Crystal record: Ga2SSe2 (Cc)

The starting structure is a calculated one from the Open Quantum Materials Database.

PBEsol: plane-wave DFT (VASP), gave the structure
HSE06: hybrid DFT (VASP), at the PBEsol geometry
PET-OMat-S: machine-learned potential, relaxed for itself

Computing times, on virtual CPUs of a shared AMD EPYC server
Method | k-points | One run
PBEsol (VASP) | 4×4×4 | 2.6 min on 1 CPU
r2SCAN (VASP) | 4×4×4 | 3.1 min on 2 CPUs
TPSSh (VASP) | 3×3×2 | 2.4 min on 12 CPUs
HSE06 (VASP) | 3×3×3 | 5 min on 16 CPUs
PET-OMat-S | n/a | under 1 s on 1 CPU
One run is the wall time to compute the 10-atom cell from scratch, at fixed geometry with those k-points, plus any analysis of its bands, orbitals and charges, which differs between methods. Semilocal runs correct the energies, forces and stresses of HSE06 (VASP) for a coarse k-mesh, and a single run's time leaves them out.

The formation energy's elemental references include the S8 molecule. The HSE06 k-mesh is coarse, which can put its gap about 0.05 eV off.

Property | Method and value
Band gap (eV) | PBEsol gives 1.49, HSE06 gives 2.64
Formation energy (eV/atom) | PBEsol gives −0.598, PET-OMat-S gives −0.611
Volume per atom (Å³) | PBEsol gives 23.55, PET-OMat-S gives 25.39
Mean static permittivity | PBEsol gives 11.5
Bulk modulus (GPa) | PBEsol gives 33, PET-OMat-S gives 25
Harmonic-mean electron mass (m_e) | PBEsol gives 0.167, HSE06 gives 0.202

In PBEsol the gap is direct; the valence edge is mainly S p and Se p; the conduction edge is mainly Ga s, Se s and Se p. MS-B86bl in the program VASP has no result, as its relaxation didn't settle in 14 steps.

At 0 K, PBEsol finds no imaginary vibration at the zone centre.

data_Ga2SSe2
_symmetry_space_group_name_H-M 'Cc'
_symmetry_Int_Tables_number 9
_cell_length_a 11.446
_cell_length_b 6.555
_cell_length_c 7.315
_cell_angle_alpha 90
_cell_angle_beta 120.9
_cell_angle_gamma 90
loop_
_atom_site_label
_atom_site_fract_x
_atom_site_fract_y
_atom_site_fract_z
S1 0.2014 0.0859 0.6291
Ga1 0.0001 0.0623 0.0001
Ga2 0.1572 0.3979 0.4945
Se1 0.0154 0.4202 0.1067
Se2 0.3582 0.3889 0.112

Ga has 1 S at 2.21 to 2.22 and 3 Se at 2.44 to 2.47 Å.